Relaxed structures: LiCa2Tl

In LiCa2Tl, every Tl atom was replaced by Ga or In. Each began in the structure of LiCa2Tl, and the atoms and the lattice relaxed within its symmetry.

LiCa2Tl (Fm-3m), relaxed in PBE+D3(BJ) (Quantum ESPRESSO):
{"group": "Fm-3m", "cell": {"a": 7.586}, "sites": [["Ca", "8c", 0.25, 0.25, 0.25], ["Li", "4b", 0, 0, 0.5], ["Tl", "4a", 0, 0, 0]]}

LiCa2Tl (Fm-3m), relaxed in r2SCAN (GPAW):
{"group": "Fm-3m", "cell": {"a": 7.688}, "sites": [["Ca", "8c", 0.25, 0.25, 0.25], ["Li", "4b", 0, 0, 0.5], ["Tl", "4a", 0, 0, 0]]}

LiCa2Ga (Fm-3m), relaxed in PBEsol (GPAW):
{"group": "Fm-3m", "cell": {"a": 7.417}, "sites": [["Ca", "8c", 0.25, 0.25, 0.25], ["Ga", "4a", 0, 0, 0], ["Li", "4b", 0, 0, 0.5]]}

LiCa2Ga (Fm-3m), relaxed in r2SCAN (GPAW):
{"group": "Fm-3m", "cell": {"a": 7.492}, "sites": [["Ca", "8c", 0.25, 0.25, 0.25], ["Ga", "4a", 0, 0, 0], ["Li", "4b", 0, 0, 0.5]]}

LiCa2Ga (Fm-3m), relaxed in PBE+D3(BJ) (CP2K):
{"group": "Fm-3m", "cell": {"a": 7.382}, "sites": [["Ca", "8c", 0.25, 0.25, 0.25], ["Ga", "4a", 0, 0, 0], ["Li", "4b", 0, 0, 0.5]]}

LiCa2In (Fm-3m), relaxed in PBEsol (GPAW):
{"group": "Fm-3m", "cell": {"a": 7.623}, "sites": [["Ca", "8c", 0.25, 0.25, 0.25], ["In", "4a", 0, 0, 0], ["Li", "4b", 0, 0, 0.5]]}

LiCa2In (Fm-3m), relaxed in PBE+D3(BJ) (Quantum ESPRESSO):
{"group": "Fm-3m", "cell": {"a": 7.596}, "sites": [["Ca", "8c", 0.25, 0.25, 0.25], ["In", "4a", 0, 0, 0], ["Li", "4b", 0, 0, 0.5]]}

LiCa2In (Fm-3m), relaxed in r2SCAN (GPAW):
{"group": "Fm-3m", "cell": {"a": 7.716}, "sites": [["Ca", "8c", 0.25, 0.25, 0.25], ["In", "4a", 0, 0, 0], ["Li", "4b", 0, 0, 0.5]]}
